CoAu2CuSn2 (Immm)

The starting structure is that of CuAuSn (I4/mmm), with half of the Cu replaced by Co in one ordered arrangement.

Method
PBEsol: plane-wave DFT (our DFT code), gave the structure
HSE06: hybrid DFT (our DFT code), relaxed for itself
PET-OMat-S: machine-learned potential, relaxed for itself
TASK: meta-GGA DFT (VASP), at the PBEsol geometry

Computing times, on virtual CPUs of a shared AMD EPYC server
Method | k-points | One run
PBEsol (our DFT code) | 10×10×10 | 2.3 min on 1 CPU
TASK (VASP) | 10×10×10 | not given
r2SCAN (our DFT code) | 10×10×10 | 2.1 min on 2 CPUs
HSE06 (our DFT code) | 8×8×8 | 51 s on 16 CPUs
PET-OMat-S | n/a | under 1 s on 1 CPU
PBEsol+DMFT (w2dynamics) | 10×10×10 | not given
One run is the wall time to compute the 6-atom cell from scratch, at fixed geometry with those k-points, plus any analysis of its bands, orbitals and charges, which differs between methods. DMFT's k-points and times are for primitive cells, which can have fewer atoms, and one run covers its bands and all the iterations of its loop.

HSE06 tends to make a metal's bands too wide and its moments too large, so a GGA is often nearer to measurement. TASK is a meta-GGA for band gaps, whose exchange depends strongly on the kinetic energy density, with LDA correlation. The density of states is a broadened average over interpolated bands, and can be 20% or more from the value at the Fermi level itself. Bulk CoAu2CuSn2 was computed with parallel spins. At its relaxed geometry under PBEsol, the lower of two antiparallel starts ends about 15 meV per magnetic atom lower, so the moment, gap and stability given are not the ground state's. A review of the runs doubts the density of states and spin moment per atom from TASK (VASP), as the run may have ended in a false, metastable or unconverged electronic or spin state.

Structure
The crystal is orthorhombic (Immm). Its primitive cell in extended XYZ format, in Å:
6
Lattice="-3.8761 0 0 0 4.1784 0 1.938 -2.0892 -6.3773" pbc="T T T"
Co 0 2.089 0
Cu -1.938 0 0
Sn 0 0 -4.48
Sn -1.938 2.089 -1.897
Au 0 0 -1.73
Au -1.938 2.089 -4.647

Properties
Property | Method and value
Formation energy (eV/atom) | PBEsol gives −0.043, PET-OMat-S gives −0.032
Spin moment per atom (μB) | PBEsol gives 0.15, HSE06 gives 0.32, TASK gives 0.26
Volume per atom (Å³) | PBEsol gives 17.21, PET-OMat-S gives 18.17
Bulk modulus (GPa) | PBEsol gives 119, PET-OMat-S gives 95
Density of states at E_F (states/eV per atom) | PBEsol gives 0.63, HSE06 gives 0.31, TASK gives 0.55
Shear modulus (GPa) | PBEsol gives 32, PET-OMat-S gives 30
Debye temperature from elasticity (K) | PBEsol gives 212, PET-OMat-S gives 207

It has no band gap in PBEsol. It has none in HSE06 either. Dynamical mean-field theory (PBEsol+DMFT in w2dynamics; U = 7.3 eV and J = 0.88 eV on Co d) describes the paramagnet at 600 K. Such results depend on U and J. The paramagnet is a Fermi liquid. It has a mass enhancement of 1.6 and no large unscreened d moment.

Stability
At 0 K, PBEsol finds no imaginary vibration at the zone centre, though r2SCAN in our DFT code finds a vibration that is very soft or unstable.